Relaxed structures from a DFT study of Zr on Ge's site in GeO2 (P3121)

They can include metastable forms and reference structures, such as a clean host or a free molecule. Learned potentials proposed many of the starting structures, and made any amorphous part.

A periodic cell (Ge23O48Zr), relaxed in r2SCAN:
72
Lattice="-4.9875 -8.6387 0 -9.9751 0 0 0 0 -11.3487" pbc="T T T"
Ge -11.062 -1.993 -11.32
O -6.684 -0.365 -10.985
O -4.308 -4.517 -10.949
O -9.228 -4.698 -10.83
O -1.688 -0.409 -10.843
O -13.953 -7.131 -10.067
O -8.747 -7.319 -9.951
O -6.282 -2.876 -9.962
O -11.314 -3.075 -9.943
Zr -12.855 -8.637 -9.456
Ge -7.694 -8.637 -9.459
Ge -5.276 -4.239 -9.489
Ge -10.265 -4.397 -9.431
O -11.271 -5.759 -8.955
O -6.322 -5.563 -8.975
O -3.757 -1.318 -8.968
O -8.969 -1.502 -8.844
O -6.675 -8.228 -8.076
O -4.237 -3.94 -8.09
O -9.294 -4.12 -7.972
O -11.662 -8.275 -7.935
Ge -6.07 -6.646 -7.6
Ge -3.607 -2.383 -7.57
Ge -11.013 -6.724 -7.482
Ge -8.683 -2.547 -7.472
O -4.379 -6.909 -7.146
O -6.969 -2.686 -7.066
O -1.942 -2.63 -7.054
O -9.328 -6.93 -7.034
O -6.851 -5.994 -6.151
O -4.463 -1.69 -6.191
O -11.869 -5.982 -6.122
O -9.425 -1.807 -6.05
Ge -13.558 -6.245 -5.702
Ge -6.135 -1.939 -5.698
Ge -8.521 -6.215 -5.639
Ge -1.147 -1.961 -5.625
O -4.24 -4.683 -5.225
O -6.761 -0.378 -5.181
O -1.747 -0.367 -5.189
O -9.18 -4.66 -5.143
O -13.802 -7.322 -4.322
O -6.282 -2.978 -4.279
O -8.753 -7.278 -4.247
O -11.322 -3.027 -4.234
Ge -7.74 -8.637 -3.785
Ge -10.229 -4.324 -3.756
Ge -5.241 -4.315 -3.817
Ge -7.774 0 -3.785
O -11.268 -5.662 -3.295
O -6.329 -5.615 -3.337
O -3.763 -1.358 -3.328
O -8.811 -1.319 -3.247
O -11.749 -8.259 -2.39
O -6.734 -8.269 -2.382
O -4.194 -3.975 -2.43
O -9.231 -3.955 -2.347
Ge -11.121 -6.699 -1.874
Ge -6.132 -6.677 -1.943
Ge -8.571 -2.396 -1.867
Ge -3.537 -2.42 -1.934
O -4.436 -6.835 -1.514
O -9.45 -6.951 -1.379
O -6.883 -2.662 -1.445
O -1.868 -2.648 -1.417
O -11.955 -5.955 -0.504
O -6.931 -6.009 -0.516
O -4.346 -1.7 -0.543
O -9.371 -1.734 -0.424
Ge -3.694 -6.092 -0.095
Ge -6.028 -1.913 -0.088
Ge -8.596 -6.256 -0.001

A periodic cell (Ge23O48Zr, charge +2), relaxed in r2SCAN:
72
Lattice="-4.9875 -8.6387 0 -9.9751 0 0 0 0 -11.3487" pbc="T T T"
Ge -6.36 -2.033 -11.183
O -9.16 -4.664 -10.909
O -4.219 -4.507 -10.929
O -1.803 -0.394 -10.91
O -7.508 -0.883 -10.167
O -13.943 -7.053 -10.035
O -8.665 -7.224 -9.859
O -11.153 -2.933 -9.919
O -6.297 -3.062 -9.78
Ge -7.664 -8.609 -9.457
Ge -10.183 -4.34 -9.515
Ge -5.119 -4.314 -9.429
O -8.478 -1.656 -9.382
O -11.204 -5.657 -8.974
O -6.286 -5.518 -8.883
O -3.732 -1.205 -8.808
Zr -13.782 -8.291 -8.622
O -6.305 -8.213 -8.284
O -9.099 -4.085 -8.103
O -4.071 -3.966 -8.058
O -12.027 -8.057 -7.872
Ge -8.272 -2.619 -7.72
Ge -11.052 -6.635 -7.518
Ge -6.147 -6.589 -7.521
Ge -3.491 -2.394 -7.518
O -1.785 -2.616 -7.168
O -4.417 -6.868 -7.067
O -6.686 -2.642 -7.052
O -9.405 -7.033 -7.042
O -9.329 -1.442 -6.807
O -11.865 -5.822 -6.159
O -6.937 -6.076 -6.08
O -4.263 -1.766 -6.058
Ge -10.876 -1.839 -5.865
Ge -8.616 -6.362 -5.6
Ge -13.491 -6.177 -5.611
Ge -5.945 -1.922 -5.58
O -1.669 -0.358 -5.282
O -9.187 -4.749 -5.218
O -6.573 -0.341 -5.151
O -4.266 -4.681 -5.112
O -13.716 -7.376 -4.359
O -11.009 -2.848 -4.423
O -6.34 -3.012 -4.26
O -8.759 -7.442 -4.236
Ge -10.23 -4.325 -3.862
Ge -12.624 -8.634 -3.773
Ge -2.686 -0.138 -3.816
Ge -5.338 -4.359 -3.73
O -11.286 -5.648 -3.353
O -8.67 -1.378 -3.435
O -6.361 -5.731 -3.341
O -3.824 -1.374 -3.269
O -6.647 -8.393 -2.427
O -9.304 -3.969 -2.406
O -11.735 -8.232 -2.306
O -4.485 -3.912 -2.254
Ge -8.699 -2.379 -1.981
Ge -6.101 -6.789 -1.945
Ge -11.061 -6.647 -1.897
Ge -3.883 -2.325 -1.774
O -4.388 -6.857 -1.523
O -9.41 -6.948 -1.368
O -2.236 -2.714 -1.282
O -7.094 -2.632 -1.296
O -9.607 -1.609 -0.695
O -6.859 -6.108 -0.499
O -11.897 -5.969 -0.492
O -4.763 -1.527 -0.413
Ge -3.638 -6.086 -0.131
Ge -1.22 -1.978 -0.066
Ge -8.536 -6.254 0.001

A periodic cell (Ge23O48Zr, charge +1, atomic moments summing to 0.8 μB), relaxed in r2SCAN:
72
Lattice="-4.9875 -8.6387 0 -9.9751 0 0 0 0 -11.3487" pbc="T T T"
Ge -11.05 -1.996 -11.322
O -6.676 -0.362 -11.019
O -4.322 -4.504 -10.95
O -9.225 -4.7 -10.836
O -1.671 -0.408 -10.848
O -13.963 -7.148 -10.112
O -8.746 -7.324 -9.957
O -6.28 -2.846 -9.962
O -11.305 -3.073 -9.94
Ge -7.687 -8.637 -9.469
Ge -5.282 -4.221 -9.482
Zr -7.876 -0.012 -9.484
Ge -10.262 -4.404 -9.439
O -11.276 -5.765 -8.96
O -6.329 -5.547 -8.982
O -3.749 -1.316 -8.971
O -8.977 -1.495 -8.815
O -6.658 -8.224 -8.092
O -4.231 -3.936 -8.093
O -11.671 -8.275 -7.954
O -9.287 -4.13 -7.981
Ge -6.073 -6.634 -7.608
Ge -3.592 -2.382 -7.574
Ge -11.006 -6.723 -7.484
Ge -8.677 -2.568 -7.457
O -4.374 -6.891 -7.171
O -6.96 -2.689 -7.07
O -1.928 -2.634 -7.06
O -9.325 -6.943 -7.041
O -6.85 -5.998 -6.154
O -4.452 -1.683 -6.198
O -11.867 -5.993 -6.123
O -9.417 -1.814 -6.043
Ge -13.562 -6.239 -5.714
Ge -6.118 -1.947 -5.703
Ge -8.522 -6.222 -5.643
Ge -1.147 -1.964 -5.625
O -9.184 -4.664 -5.155
O -4.238 -4.679 -5.23
O -6.756 -0.38 -5.186
O -1.744 -0.369 -5.197
O -13.809 -7.329 -4.341
O -6.271 -2.969 -4.272
O -8.755 -7.282 -4.25
O -11.318 -3.03 -4.232
Ge -10.223 -4.329 -3.762
Ge -5.229 -4.311 -3.814
Ge -7.786 -0.004 -3.793
Ge -2.752 -0.001 -3.795
O -11.27 -5.667 -3.303
O -6.328 -5.607 -3.344
O -3.758 -1.364 -3.333
O -8.812 -1.321 -3.24
O -11.747 -8.261 -2.399
O -6.731 -8.272 -2.391
O -9.225 -3.966 -2.35
O -4.176 -3.984 -2.429
Ge -6.143 -6.677 -1.954
Ge -11.115 -6.693 -1.876
Ge -8.567 -2.409 -1.866
Ge -3.514 -2.426 -1.944
O -4.438 -6.826 -1.529
O -6.873 -2.673 -1.456
O -9.45 -6.958 -1.381
O -1.847 -2.651 -1.423
O -4.326 -1.703 -0.55
O -6.926 -6.012 -0.519
O -11.958 -5.949 -0.51
O -9.35 -1.743 -0.411
Ge -3.699 -6.063 -0.116
Ge -6.008 -1.922 -0.111
Ge -8.591 -6.257 -0.005

A periodic cell (Ge23O48Zr), relaxed in r2SCAN:
72
Lattice="-4.9875 -8.6387 0 -9.9751 0 0 0 0 -11.3487" pbc="T T T"
Ge -8.595 -6.262 -11.33
Ge -11.028 -2.001 -11.297
O -6.628 -0.384 -11.02
O -4.306 -4.565 -10.909
O -9.219 -4.707 -10.797
O -1.669 -0.42 -10.828
O -13.962 -7.224 -10.085
O -6.257 -2.872 -9.96
O -8.758 -7.346 -9.949
O -11.31 -3.09 -9.935
Ge -5.284 -4.256 -9.466
Zr -7.89 -0.117 -9.524
Ge -2.711 -0.02 -9.458
Ge -10.265 -4.41 -9.403
O -11.304 -5.754 -8.955
O -6.35 -5.565 -8.96
O -3.759 -1.343 -8.971
O -8.998 -1.589 -8.826
O -6.702 -8.239 -8.064
O -4.25 -3.951 -8.064
O -11.757 -8.281 -7.978
O -9.308 -4.17 -7.926
Ge -6.12 -6.651 -7.58
Ge -3.619 -2.39 -7.558
Ge -11.089 -6.747 -7.5
Ge -8.7 -2.592 -7.426
O -4.435 -6.894 -7.118
O -9.413 -6.983 -7.022
O -6.98 -2.708 -7.036
O -1.955 -2.629 -7.036
O -6.932 -6 -6.152
O -4.48 -1.68 -6.191
O -11.913 -6.001 -6.124
O -9.436 -1.836 -6.012
Ge -3.625 -6.238 -5.687
Ge -6.145 -1.94 -5.68
Ge -8.603 -6.23 -5.65
Ge -1.165 -1.961 -5.604
O -4.275 -4.674 -5.21
O -6.793 -0.378 -5.191
O -1.75 -0.357 -5.182
O -9.227 -4.665 -5.135
O -13.825 -7.319 -4.305
O -8.79 -7.284 -4.242
O -11.35 -3.02 -4.207
O -6.276 -2.948 -4.238
Ge -12.769 -8.628 -3.78
Ge -7.749 -8.619 -3.784
Ge -5.244 -4.295 -3.783
Ge -10.24 -4.306 -3.728
O -11.276 -5.643 -3.263
O -6.34 -5.585 -3.3
O -3.747 -1.358 -3.319
O -8.812 -1.3 -3.208
O -11.733 -8.257 -2.402
O -6.746 -8.25 -2.38
O -4.156 -3.977 -2.423
O -9.217 -3.938 -2.335
Ge -11.119 -6.701 -1.86
Ge -6.131 -6.669 -1.925
Ge -3.474 -2.428 -1.942
Ge -8.541 -2.389 -1.844
O -4.433 -6.835 -1.512
O -9.444 -6.938 -1.373
O -6.852 -2.687 -1.444
O -1.803 -2.637 -1.423
O -11.958 -5.976 -0.483
O -6.926 -6.023 -0.484
O -4.283 -1.741 -0.531
O -9.323 -1.737 -0.376
Ge -3.693 -6.133 -0.07
Ge -5.971 -1.937 -0.102

A periodic cell (Ge53O108Zr), relaxed in r2SCAN:
162
Lattice="7.4813 -4.3193 -11.3487 0 8.6387 -11.3487 7.4813 4.3193 11.3487" pbc="T T T"
O 8.028 2.508 -17.409
Ge 6.327 2.371 -16.99
O 5.717 3.955 -16.543
O 6.11 1.317 -15.592
O 3.692 5.665 -15.629
O 8.667 5.651 -15.649
Ge 7.182 -0.001 -15.132
Ge 4.718 4.327 -15.133
Ge 9.707 4.324 -15.13
O 6.206 7.288 -14.679
O 8.65 3.011 -14.63
O 11.173 7.293 -14.634
O 5.764 4.67 -13.75
O 8.198 0.381 -13.737
O 10.732 4.679 -13.734
Ge 6.43 6.229 -13.284
Ge 8.827 1.948 -13.232
Ge 11.376 6.238 -13.233
O 3.085 5.966 -12.789
O 8.101 6.006 -12.78
O 5.529 1.712 -12.749
O 5.625 6.918 -11.875
O 8.009 2.674 -11.844
O 10.564 6.935 -11.826
Ge 8.777 -1.764 -11.437
Ge 6.338 2.427 -11.352
Ge 3.941 6.7 -11.425
Ge 8.882 6.708 -11.357
Ge 11.333 2.358 -11.339
O 3.28 8.247 -10.971
O 8.165 -0.189 -10.935
O 10.721 3.935 -10.854
O 5.7 3.995 -10.877
O 8.249 8.275 -10.865
O 13.252 8.238 -10.843
O 8.496 -2.81 -10.06
O 3.705 5.71 -9.968
O 8.677 5.656 -9.954
O 11.132 1.29 -9.944
O 6.126 1.398 -9.929
O 13.63 5.591 -9.932
Ge 7.183 0.064 -9.481
Ge 9.709 4.319 -9.461
Ge 4.703 4.353 -9.463
Zr 2.095 8.638 -9.456
Ge 7.242 8.638 -9.457
Ge 12.23 8.638 -9.457
O 6.149 -1.272 -8.982
O 3.65 3.029 -8.971
O 8.658 2.997 -8.971
O 6.191 7.314 -8.972
O 11.181 7.317 -8.961
O 1.011 7.131 -8.85
O 8.211 0.379 -8.079
O 5.72 4.692 -8.06
O 10.714 4.685 -8.056
O 8.251 9.002 -8.051
O 13.254 9.038 -8.073
O 3.286 9.029 -7.947
Ge 6.383 -2.338 -7.595
Ge 8.846 1.939 -7.569
Ge 3.852 1.96 -7.576
Ge 6.355 6.257 -7.567
Ge 11.348 6.251 -7.564
Ge 1.294 6.083 -7.476
O 8.071 -2.592 -7.122
O 5.524 1.716 -7.082
O 10.516 1.691 -7.075
O 3.007 5.958 -7.064
O 8.026 6.018 -7.071
O 13.019 6.01 -7.068
O 5.571 -1.679 -6.172
O 3.016 2.631 -6.171
O 8.024 2.633 -6.167
O 13.01 2.606 -6.165
O 5.511 6.94 -6.175
O 10.525 6.944 -6.163
O 10.568 -1.65 -6.124
Ge 3.895 -1.919 -5.683
Ge 8.883 -1.919 -5.69
Ge 1.345 2.37 -5.682
Ge 6.35 2.398 -5.679
Ge 11.338 2.378 -5.671
Ge 3.838 6.693 -5.685
Ge 8.851 6.71 -5.671
O 3.249 -0.361 -5.182
O 8.233 -0.355 -5.214
O 0.714 3.937 -5.179
O 10.709 3.949 -5.187
O 5.714 3.962 -5.186
O 3.225 8.264 -5.185
O 8.222 8.276 -5.172
O 1.169 1.308 -4.284
O 6.174 1.331 -4.282
O 11.149 1.314 -4.273
O 3.663 5.654 -4.266
O 8.663 5.652 -4.269
O 6.207 9.989 -4.235
Ge 2.226 -0.006 -3.785
Ge 7.224 0.003 -3.809
Ge 12.2 -0.008 -3.782
Ge 4.701 4.319 -3.783
Ge 9.703 4.319 -3.783
Ge 7.224 8.635 -3.758
O 3.664 2.984 -3.3
O 8.663 2.986 -3.297
O 13.593 3 -3.32
O 6.173 7.307 -3.284
O 11.148 7.324 -3.293
O 8.668 11.626 -3.265
O 3.226 0.373 -2.381
O 8.224 0.361 -2.396
O 13.2 0.362 -2.372
O 5.716 4.676 -2.382
O 10.711 4.689 -2.381
O 8.235 8.992 -2.354
Ge 3.838 1.945 -1.881
Ge 8.851 1.928 -1.895
Ge 13.81 1.947 -1.923
Ge 6.349 6.24 -1.887
Ge 11.338 6.26 -1.895
Ge 8.882 10.556 -1.876
O 0.547 1.807 -1.501
O 5.511 1.697 -1.391
O 10.524 1.693 -1.402
O 3.017 6.006 -1.394
O 8.024 6.004 -1.398
O 5.569 10.315 -1.393
O 8.027 2.619 -0.495
O 13.019 2.627 -0.497
O 3.008 2.68 -0.502
O 5.524 6.921 -0.483
O 10.515 6.946 -0.49
O 8.07 11.228 -0.444
Ge 6.355 2.381 0.001
Ge 11.347 2.387 -0.002
Ge 8.845 6.698 0.003
Ge 6.382 10.976 0.029
O 5.718 3.945 0.493
O 10.713 3.952 0.488
O 8.208 8.258 0.511
O 6.191 1.324 1.406
O 11.181 1.321 1.395
O 8.658 5.641 1.405
Ge 4.703 4.285 1.897
Ge 9.708 4.319 1.895
Ge 7.182 8.574 1.914
O 3.704 2.929 2.403
O 8.677 2.982 2.388
O 6.125 7.24 2.364
O 5.702 4.642 3.31
O 10.722 4.703 3.286
O 8.167 8.827 3.366
Ge 8.883 1.93 3.791
Ge 6.338 6.211 3.786
Ge 3.943 1.938 3.86
O 5.626 1.721 4.31
O 10.564 1.702 4.26
O 8.009 5.963 4.279
O 8.102 2.632 5.215
Ge 6.431 2.41 5.718
O 5.763 3.968 6.183

A periodic cell (Ge53O108Zr, charge +2), relaxed in r2SCAN:
162
Lattice="7.4813 -4.3193 -11.3487 0 8.6387 -11.3487 7.4813 4.3193 11.3487" pbc="T T T"
Zr 8.527 4.682 -19.889
O 6.103 4.884 -19.644
O 8.067 2.887 -18.216
Ge 6.535 2.517 -17.226
O 5.892 4.042 -16.608
O 6.495 1.472 -15.824
O 8.653 5.582 -15.772
Ge 7.337 0.036 -15.243
Ge 4.81 4.276 -15.197
Ge 9.756 4.324 -15.215
O 8.757 2.933 -14.827
O 11.148 7.33 -14.651
O 5.963 7.422 -14.456
O 8.289 0.387 -13.797
O 5.648 4.726 -13.709
O 10.593 4.729 -13.728
Ge 8.925 1.965 -13.347
Ge 11.255 6.282 -13.237
Ge 6.103 6.313 -13.08
O 5.609 1.689 -12.795
O 7.797 6.086 -12.659
O 2.92 5.915 -12.636
O 8.098 2.76 -12
O 10.417 6.997 -11.865
O 5.214 6.956 -11.659
Ge 6.447 2.491 -11.469
Ge 8.782 -1.787 -11.435
Ge 8.755 6.751 -11.34
Ge 3.613 6.437 -11.114
O 8.217 -0.198 -10.932
O 5.744 4.02 -10.932
O 10.76 3.997 -10.889
O 13.259 8.241 -10.878
O 8.128 8.313 -10.835
O 8.416 -2.834 -10.056
O 2.659 7.697 -10.096
O 11.15 1.363 -9.974
O 6.299 1.563 -9.968
O 8.683 5.691 -9.93
O 13.751 5.658 -9.915
O 3.57 5.288 -9.794
Ge 7.273 0.193 -9.492
Ge 9.754 4.369 -9.485
Ge 12.288 8.711 -9.498
Ge 4.836 4.113 -9.417
Ge 7.126 8.632 -9.419
O 1.56 7.035 -9.338
O 6.094 -1.027 -8.962
O 3.846 2.743 -8.957
O 8.717 3.046 -8.965
O 6.14 7.25 -8.934
O 11.219 7.482 -8.883
O 8.303 0.422 -8.078
O 5.849 4.574 -8.051
O 10.806 4.749 -8.116
O 8.157 8.986 -8.032
O 2.789 9.305 -7.822
Ge 1.664 6.003 -7.737
Ge 6.21 -2.087 -7.586
Ge 8.915 1.999 -7.558
Ge 6.445 6.163 -7.573
Ge 11.381 6.307 -7.568
Ge 3.948 1.746 -7.508
O 13.087 6.116 -7.176
O 7.927 -2.432 -7.101
O 10.589 1.759 -7.091
O 8.124 5.964 -7.091
O 5.614 1.513 -6.985
O 3.221 5.923 -7.02
O 3.101 2.511 -6.163
O 13.086 2.626 -6.168
O 10.573 6.965 -6.153
O 5.422 -1.679 -6.108
O 10.455 -1.415 -6.139
O 8.066 2.627 -6.142
O 5.664 6.861 -6.141
Ge 1.416 2.306 -5.703
Ge 11.407 2.423 -5.674
Ge 8.9 6.679 -5.67
Ge 3.736 -1.962 -5.624
Ge 8.829 -1.799 -5.628
Ge 6.403 2.354 -5.638
Ge 4.015 6.67 -5.596
O 0.87 3.928 -5.273
O 5.694 3.912 -5.217
O 10.757 3.983 -5.188
O 8.226 8.237 -5.207
O 3.362 8.257 -5.206
O 3.2 -0.379 -5.103
O 7.971 -0.374 -5.127
O 1.138 1.304 -4.272
O 11.178 1.36 -4.282
O 8.712 5.644 -4.253
O 6.161 9.915 -4.274
O 11.148 9.865 -4.283
O 3.714 5.607 -4.234
O 6.166 1.43 -4.148
Ge 12.2 0.015 -3.8
Ge 4.739 4.245 -3.765
Ge 9.743 4.299 -3.772
Ge 7.183 8.554 -3.821
Ge 2.164 -0.012 -3.715
Ge 7.088 0.027 -3.634
O 13.654 3.128 -3.395
O 11.33 7.188 -3.418
O 3.653 2.949 -3.267
O 8.704 2.969 -3.277
O 6.154 7.216 -3.32
O 8.67 11.535 -3.332
O 13.231 0.442 -2.431
O 5.758 4.604 -2.37
O 10.767 4.648 -2.372
O 8.169 8.911 -2.398
O 8.244 0.343 -2.344
O 3.114 0.352 -2.269
Ge 13.831 2.041 -2.006
Ge 3.829 1.912 -1.851
Ge 8.854 1.927 -1.858
Ge 6.376 6.184 -1.894
Ge 11.412 6.226 -1.936
Ge 8.777 10.483 -1.922
O 0.55 1.844 -1.519
O 8.05 5.933 -1.409
O 3.096 6.053 -1.45
O 5.423 10.264 -1.379
O 5.487 1.616 -1.344
O 10.518 1.663 -1.34
O 13.039 2.703 -0.57
O 10.557 6.971 -0.58
O 7.949 11.25 -0.575
O 7.993 2.62 -0.483
O 5.576 6.926 -0.501
O 3.02 2.597 -0.431
Ge 6.328 2.367 0.024
Ge 11.385 2.46 -0.029
Ge 3.89 6.736 -0.026
Ge 8.905 6.663 -0.05
Ge 6.311 10.959 -0.039
O 8.238 8.237 0.414
O 5.69 3.945 0.468
O 10.714 4.002 0.472
O 8.736 5.686 1.417
O 6.1 1.341 1.452
O 11.329 1.474 1.451
Ge 7.229 8.548 1.818
Ge 4.697 4.345 1.87
Ge 9.714 4.302 1.899
O 8.663 2.957 2.338
O 3.634 3.04 2.393
O 6.181 7.265 2.37
O 8.311 8.864 3.217
O 10.72 4.532 3.343
O 5.718 4.659 3.281
Ge 8.816 1.914 3.754
Ge 6.385 6.207 3.779
Ge 3.793 2.084 3.856
O 8.062 5.949 4.245
O 5.423 1.653 4.327
O 10.487 1.662 4.28
O 7.993 2.612 5.151
Ge 6.339 2.346 5.682
O 5.719 3.922 6.155

A periodic cell (Ge23O48Zr, charge +2), relaxed in HSE06:
72
Lattice="-4.9875 -8.6387 0 -9.9751 0 0 0 0 -11.3487" pbc="T T T"
Ge -6.357 -2.037 -11.18
O -9.178 -4.727 -10.881
O -4.219 -4.561 -10.905
O -1.763 -0.445 -10.856
O -13.923 -7.097 -10.067
O -7.466 -0.904 -10.126
O -8.626 -7.256 -9.899
O -11.122 -2.982 -9.938
O -6.259 -3.081 -9.824
Ge -7.638 -8.606 -9.462
Ge -10.172 -4.367 -9.509
Ge -5.105 -4.303 -9.438
O -8.439 -1.632 -9.351
O -11.181 -5.649 -8.938
O -6.22 -5.51 -8.873
O -3.687 -1.167 -8.784
Zr -13.768 -8.278 -8.625
O -6.303 -8.173 -8.303
O -9.098 -4.055 -8.129
O -4.076 -3.9 -8.101
O -12.044 -8.024 -7.863
Ge -8.316 -2.606 -7.699
Ge -11.084 -6.621 -7.499
Ge -6.139 -6.578 -7.541
Ge -3.506 -2.364 -7.529
O -4.433 -6.858 -7.066
O -1.835 -2.593 -7.136
O -9.47 -7.021 -7.011
O -6.757 -2.638 -7.036
O -9.377 -1.478 -6.801
O -11.912 -5.827 -6.171
O -6.975 -6.132 -6.14
O -4.324 -1.787 -6.103
Ge -10.901 -1.866 -5.854
Ge -8.621 -6.392 -5.621
Ge -13.504 -6.189 -5.607
Ge -5.975 -1.938 -5.607
O -9.157 -4.808 -5.192
O -1.66 -0.414 -5.238
O -4.275 -4.729 -5.088
O -6.596 -0.392 -5.14
O -10.934 -2.898 -4.465
O -13.685 -7.397 -4.392
O -8.716 -7.464 -4.277
O -6.303 -3.023 -4.299
Ge -10.162 -4.33 -3.859
Ge -12.619 -8.635 -3.785
Ge -2.661 -0.121 -3.805
Ge -5.32 -4.335 -3.73
O -8.648 -1.34 -3.376
O -6.332 -5.678 -3.314
O -11.229 -5.597 -3.316
O -3.756 -1.347 -3.227
O -6.641 -8.322 -2.454
O -11.731 -8.178 -2.365
O -9.254 -3.924 -2.438
O -4.484 -3.848 -2.287
Ge -6.112 -6.745 -1.95
Ge -8.701 -2.354 -1.965
Ge -11.078 -6.628 -1.906
Ge -3.873 -2.301 -1.769
O -4.43 -6.815 -1.505
O -9.463 -6.939 -1.343
O -2.275 -2.695 -1.218
O -7.139 -2.605 -1.246
O -9.65 -1.645 -0.706
O -6.915 -6.121 -0.535
O -11.942 -5.989 -0.527
O -4.797 -1.538 -0.443
Ge -3.65 -6.104 -0.132
Ge -8.557 -6.279 -0.012
Ge -1.222 -2.009 -0.04

A periodic cell (Ge23O48Zr), relaxed in HSE06:
72
Lattice="-4.9875 -8.6387 0 -9.9751 0 0 0 0 -11.3487" pbc="T T T"
Ge -11.073 -2.013 -11.322
O -6.689 -0.416 -10.968
O -4.303 -4.57 -10.923
O -9.22 -4.752 -10.799
O -1.685 -0.46 -10.811
O -13.913 -7.162 -10.092
O -8.704 -7.351 -9.985
O -11.264 -3.101 -9.973
O -6.24 -2.909 -9.991
Ge -7.668 -8.638 -9.46
Ge -5.247 -4.242 -9.489
Zr -7.843 -0.002 -9.458
Ge -10.236 -4.395 -9.429
O -11.229 -5.727 -8.927
O -6.273 -5.537 -8.945
O -3.713 -1.289 -8.935
O -8.931 -1.473 -8.82
O -6.673 -8.176 -8.108
O -4.231 -3.886 -8.12
O -11.67 -8.223 -7.953
O -9.289 -4.067 -7.997
Ge -6.082 -6.625 -7.597
Ge -3.619 -2.359 -7.569
Ge -11.033 -6.699 -7.48
Ge -8.692 -2.523 -7.474
O -4.423 -6.88 -7.115
O -9.38 -6.898 -7.004
O -7.011 -2.659 -7.033
O -1.99 -2.606 -7.022
O -6.897 -6.016 -6.179
O -4.509 -1.71 -6.221
O -11.914 -6 -6.147
O -9.468 -1.838 -6.076
Ge -13.571 -6.263 -5.699
Ge -6.144 -1.958 -5.693
Ge -8.534 -6.234 -5.64
Ge -1.158 -1.985 -5.625
O -4.241 -4.734 -5.191
O -1.738 -0.42 -5.158
O -9.178 -4.709 -5.114
O -6.76 -0.43 -5.15
O -13.761 -7.352 -4.352
O -8.704 -7.307 -4.279
O -11.285 -3.054 -4.262
O -6.237 -3.003 -4.305
Ge -7.709 -8.637 -3.786
Ge -10.208 -4.323 -3.759
Ge -5.219 -4.315 -3.813
Ge -7.751 0 -3.785
O -11.222 -5.638 -3.267
O -6.292 -5.587 -3.309
O -3.714 -1.33 -3.296
O -8.77 -1.289 -3.219
O -4.192 -3.927 -2.457
O -11.749 -8.208 -2.42
O -6.728 -8.217 -2.412
O -9.232 -3.905 -2.379
Ge -11.131 -6.681 -1.878
Ge -6.144 -6.653 -1.944
Ge -8.584 -2.377 -1.87
Ge -3.549 -2.402 -1.933
O -4.48 -6.804 -1.489
O -6.929 -2.644 -1.421
O -1.914 -2.624 -1.389
O -9.496 -6.93 -1.349
O -4.397 -1.733 -0.572
O -11.998 -5.98 -0.536
O -6.979 -6.032 -0.547
O -9.413 -1.762 -0.455
Ge -3.703 -6.115 -0.093
Ge -6.047 -1.939 -0.091
Ge -8.608 -6.279 -0.002

A periodic cell (Ge23O48Zr, charge +1, net moment 1 μB), relaxed in HSE06:
72
Lattice="-4.9875 -8.6387 0 -9.9751 0 0 0 0 -11.3487" pbc="T T T"
Ge -1.19 -2.012 -11.333
Ge -6.153 -1.926 -11.337
O -4.3 -4.534 -10.957
O -9.217 -4.729 -10.842
O -1.745 -0.448 -10.832
O -6.828 -0.37 -10.61
O -13.966 -7.183 -10.274
O -11.295 -3.094 -9.969
O -8.685 -7.297 -9.945
O -6.274 -2.914 -9.923
Ge -7.671 -8.614 -9.454
Ge -10.233 -4.374 -9.473
Ge -5.207 -4.228 -9.498
O -6.213 -5.538 -8.951
Zr -13.233 -8.322 -8.927
O -11.189 -5.733 -8.944
O -3.721 -1.241 -8.893
O -8.967 -1.438 -8.735
O -6.539 -8.192 -8.179
O -4.169 -3.888 -8.148
O -9.262 -4.084 -8.042
O -11.591 -8.193 -7.923
Ge -6.033 -6.632 -7.622
Ge -3.585 -2.357 -7.564
Ge -10.881 -6.666 -7.496
Ge -8.669 -2.575 -7.446
O -4.287 -6.957 -7.256
O -9.239 -6.89 -7.023
O -6.985 -2.676 -7.032
O -1.951 -2.61 -7.04
O -6.766 -6.072 -6.158
O -11.821 -5.989 -6.18
O -4.476 -1.749 -6.204
O -9.442 -1.873 -6.052
Ge -13.466 -6.295 -5.738
Ge -6.113 -1.988 -5.683
Ge -8.423 -6.251 -5.617
Ge -11.116 -2.02 -5.617
O -4.222 -4.809 -5.227
O -9.092 -4.72 -5.141
O -6.712 -0.463 -5.113
O -1.749 -0.47 -5.141
O -13.735 -7.415 -4.448
O -8.665 -7.32 -4.275
O -11.273 -3.119 -4.28
O -6.23 -3.062 -4.326
Ge -10.163 -4.366 -3.802
Ge -5.22 -4.381 -3.847
Ge -7.742 -0.035 -3.777
Ge -2.73 -0.045 -3.767
O -6.333 -5.63 -3.368
O -11.154 -5.713 -3.341
O -3.798 -1.315 -3.271
O -8.813 -1.293 -3.243
O -6.725 -8.262 -2.401
O -11.818 -8.211 -2.359
O -9.227 -3.929 -2.397
O -4.273 -3.929 -2.447
Ge -6.17 -6.674 -1.982
Ge -11.115 -6.682 -1.902
Ge -8.685 -2.366 -1.881
Ge -3.688 -2.383 -1.901
O -4.477 -6.733 -1.608
O -2.057 -2.627 -1.359
O -7.029 -2.492 -1.353
O -9.509 -6.98 -1.316
O -6.979 -6.034 -0.576
O -11.994 -5.921 -0.598
O -9.517 -1.767 -0.482
O -4.541 -1.657 -0.544
Ge -3.706 -6.058 -0.21
Ge -8.604 -6.272 -0.007
